Orthorhombic La4Pt2Zn3Ag3 from first principles

La4Pt2Zn3Ag3 was derived from La2AuAg3 (Pmm2) by replacing 50% of the Ag by Zn in an ordered pattern, then replacing Au by Pt.

Structure relaxed by r2SCAN in our DFT code. Relaxed separately: the hybrid HSE06 (our DFT code), PBEsol (our DFT code) and the machine-learned potential PET-OMAD-S.

Computing times, on virtual CPUs of a shared AMD EPYC server
Method | k-points | One run
r2SCAN (our DFT code) | 6×6×6 | 3.4 min on 1 CPU
PBEsol (our DFT code) | 6×6×6 | 2.4 min on 1 CPU
r2SCAN+D3(BJ)-ATM (our DFT code) | 6×6×6 | 80 s on 2 CPUs
SCAN+rVV10 (VASP) | 6×6×6 | not given
HSE06 (our DFT code) | 6×6×6 | 1.9 min on 12 CPUs
PET-OMAD-S | n/a | under 1 s on 1 CPU
One run is the wall time to compute the 12-atom cell from scratch, at fixed geometry with those k-points, plus any analysis of its bands, orbitals and charges, which differs between methods.

HSE06 tends to make a metal's bands too wide and its moments too large, so a GGA is often nearer to measurement. The density of states is a broadened average over interpolated bands, and can be 20% or more from the value at the Fermi level itself.

The crystal is orthorhombic (Fmm2). Its primitive cell in extended XYZ format, in Å:
12
Lattice="-3.8702 4.5994 0 -3.8702 -4.5994 0 3.8702 0 7.9205" pbc="T T T"
Zn -5.805 -0.027 2.544
Zn -1.935 0.027 2.544
Zn -1.935 -2.3 6.582
Ag 1.935 0.082 5.179
Ag -1.935 -0.082 5.179
Ag -1.935 2.3 6.529
La 0 0 0.07
La -3.87 0 0.07
La -3.874 -2.3 3.691
La -3.866 2.3 3.691
Pt -1.935 -2.3 1.399
Pt -1.935 2.3 1.255

At 0 K, r2SCAN finds no imaginary vibration at the zone centre, though PBEsol finds a vibration that is very soft or unstable.

Property | Method and value
Formation energy (eV/atom) | r2SCAN gives −0.634, HSE06 gives −0.637, PBEsol gives −0.555, PET-OMAD-S gives −0.596
Volume per atom (Å³) | r2SCAN gives 23.50, HSE06 gives 23.82, PBEsol gives 22.46, PET-OMAD-S gives 22.18
Density of states within 0.4 eV of E_F (states/eV per atom) | r2SCAN gives 0.67, HSE06 gives 0.57, PBEsol gives 0.68
Highest phonon at Γ (cm⁻¹) | r2SCAN gives 189, PBEsol gives 194, PET-OMAD-S gives 180

It has no band gap in r2SCAN. It has none in HSE06 either.